Computed properties of Hf3TiP4 (P2/c)

Hf3TiP4 was built from Hf3ZrP4 (P3m1) by replacing Zr by Ti, then rearranging the Ti and Hf atoms into a pattern of space group P-6m2, then relaxing it anew from a structure of space group P2/c.

Method
Structure relaxed by r2SCAN in the program VASP. Relaxed separately: PBEsol (VASP) and the machine-learned potential MACE-MPA-0.

Computing times, on virtual CPUs of a shared Intel Xeon server
Method | k-points | One run
r2SCAN (VASP) | 6×5×6 | not given
r2SCAN (GPAW) | 6×5×6 | 12 min on 8 CPUs
PBEsol (VASP) | 6×5×6 | not given
MACE-MPA-0 | n/a | under 1 s on 1 CPU
One run is the wall time to compute the 16-atom cell from scratch, at fixed geometry with those k-points, plus any analysis of its bands, orbitals and charges, which differs between methods.

The formation energy's elemental references include orthorhombic P. The density of states is a broadened average over interpolated bands, and can be 20% or more from the value at the Fermi level itself.

Properties
Formation energy (eV/atom): r2SCAN gives −1.324, PBEsol gives −1.264, MACE-MPA-0 gives −1.219
Volume per atom (Å³): r2SCAN gives 17.26, PBEsol gives 16.84, MACE-MPA-0 gives 17.06
Bulk modulus (GPa): MACE-MPA-0 gives 129
Density of states within 0.4 eV of E_F (states/eV per atom): r2SCAN gives 0.49, PBEsol gives 0.49

It has no band gap in r2SCAN, and the states at the Fermi level are mainly Ti d and Hf d.

Stability
At 0 K, MACE-MPA-0 finds no imaginary vibration in a supercell of 64 atoms. In r2SCAN another structure, of space group P3m1, lies 81 meV/atom lower.

Structure
The crystal is monoclinic (P2/c). Its primitive cell in fractional coordinates:
a, b, c = 6.327, 7.307, 6.337 Å; α, β, γ = 90°, 109.56°, 90°
P 0.2571 0.121 0.0001
P 0.7429 0.879 0.9999
P 0.7429 0.121 0.4999
P 0.2571 0.879 0.5001
P 0.2531 0.3715 0.5034
P 0.7469 0.6285 0.4966
P 0.7469 0.3715 0.9966
P 0.2531 0.6285 0.0034
Ti 0.5 0.8753 0.25
Ti 0.5 0.1247 0.75
Hf 0 0.1239 0.25
Hf 0 0.8761 0.75
Hf 0 0.6264 0.25
Hf 0 0.3736 0.75
Hf 0.5 0.3737 0.25
Hf 0.5 0.6263 0.75